Relaxed structures: SiGe

One point defect at a time was put into SiGe: Si-on-Ge antisite; Li interstitial. The perfect cell has 32 atoms. Its lattice was held, and the atoms relaxed.

SiGe (Pmmn), relaxed in r2SCAN:
{"group": "Pmmn", "origin": 2, "cell": {"a": 3.909, "b": 6.458, "c": 6.771}, "sites": [["Ge", "4e", 0.25, 0.5603, 0.5893], ["Si", "4e", 0.25, 0.0654, 0.9225]]}

SiGe (Pmmn), relaxed in PBEsol:
{"group": "Pmmn", "origin": 2, "cell": {"a": 3.906, "b": 6.445, "c": 6.763}, "sites": [["Ge", "4e", 0.25, 0.56, 0.5898], ["Si", "4e", 0.25, 0.0656, 0.923]]}

A neutral Si-on-Ge antisite in SiGe (Pmmn), 32-atom cell, relaxed in r2SCAN:
32
Lattice="0 6.4577 6.7707 0 -6.4577 6.7707 7.8185 -6.4577 0" pbc="T T T"
Ge 3.906 -4.457 2.781
Ge 0 -2.001 2.782
Ge 3.91 -2.004 2.781
Ge 0 2.044 2.779
Ge 5.865 -7.676 3.995
Ge 1.95 -5.242 3.987
Ge 5.868 -5.223 3.989
Ge 1.953 -1.218 3.995
Ge 5.893 -1.24 3.97
Ge 1.95 1.234 3.989
Si 1.954 -4.424 6.243
Si 5.866 -4.423 6.248
Si 5.871 -2.037 6.238
Si 1.952 2.035 6.248
Si 5.866 -8.496 6.253
Si 1.952 -2.038 6.253
Si 3.905 -7.652 7.291
Si 0 -5.258 7.3
Si 3.909 -5.267 7.294
Si 0 -1.204 7.331
Si 3.914 -1.195 7.291
Si 0 1.185 7.301
Si 3.91 1.19 7.294
Si 0 5.272 7.298
Ge 3.912 -4.457 9.552
Si 0 -2.002 9.553
Ge 3.909 -2.004 9.552
Ge 0 2.008 9.551
Ge 1.925 -1.24 10.741
Ge 5.868 -5.242 10.758
Si 5.864 -4.424 13.013
Si 1.948 -2.037 13.009

A neutral Si-on-Ge antisite in SiGe (Pmmn), 32-atom cell, relaxed in PBEsol:
32
Lattice="0 6.4446 6.7628 0 -6.4446 6.7628 7.8118 -6.4446 0" pbc="T T T"
Ge 3.903 -4.451 2.775
Ge 0 -1.995 2.776
Ge 3.906 -1.998 2.775
Ge 0 2.04 2.773
Ge 5.861 -7.662 3.994
Ge 1.949 -5.231 3.985
Ge 5.864 -5.21 3.986
Ge 1.951 -1.217 3.994
Ge 5.889 -1.241 3.967
Ge 1.948 1.235 3.986
Si 5.862 -8.479 6.25
Si 1.953 -4.414 6.238
Si 5.861 -4.413 6.245
Si 1.95 -2.035 6.25
Si 5.866 -2.033 6.234
Si 1.951 2.032 6.245
Si 3.901 -7.636 7.279
Si 3.905 -5.258 7.282
Si 0 -5.247 7.289
Si 0 -1.202 7.321
Si 3.911 -1.192 7.279
Si 0 1.181 7.289
Si 3.907 1.187 7.282
Si 0 5.263 7.286
Ge 3.909 -4.451 9.538
Si 0 -1.996 9.539
Ge 3.906 -1.998 9.538
Ge 0 2.001 9.538
Ge 5.863 -5.231 10.748
Ge 1.923 -1.241 10.73
Si 5.859 -4.414 13.001
Si 1.945 -2.033 12.997

A neutral Li interstitial in SiGe (Pmmn), 32-atom cell, relaxed in r2SCAN:
{"group": "Fmm2", "cell": {"a": 12.915, "b": 15.637, "c": 13.541}, "sites": [["Ge", "8d", 0.0947, 0, 0.4195], ["Ge", "8d", 0.0967, 0, 0.9239], ["Ge", "16e", 0.0946, 0.2497, 0.4192], ["Ge", "16e", 0.1552, 0.1248, 0.3301], ["Ge", "16e", 0.1552, 0.1254, 0.8301], ["Li", "4a", 0, 0, 0.7544], ["Si", "8d", 0.1569, 0, 0.586], ["Si", "8d", 0.1591, 0, 0.0897], ["Si", "16e", 0.092, 0.1249, 0.164], ["Si", "16e", 0.0932, 0.1274, 0.6613], ["Si", "16e", 0.1582, 0.2481, 0.0851]]}

A neutral Li interstitial in SiGe (Pmmn), 32-atom cell, relaxed in PBEsol:
{"group": "Fmm2", "cell": {"a": 12.889, "b": 15.624, "c": 13.526}, "sites": [["Ge", "8d", 0.0949, 0, 0.4197], ["Ge", "8d", 0.0969, 0, 0.9244], ["Ge", "16e", 0.0948, 0.2497, 0.4192], ["Ge", "16e", 0.1547, 0.1253, 0.8298], ["Ge", "16e", 0.1553, 0.1247, 0.33], ["Li", "4a", 0, 0, 0.7541], ["Si", "8d", 0.1566, 0, 0.5865], ["Si", "8d", 0.1595, 0, 0.0903], ["Si", "16e", 0.092, 0.1249, 0.1639], ["Si", "16e", 0.0931, 0.1276, 0.6609], ["Si", "16e", 0.1583, 0.2479, 0.0852]]}
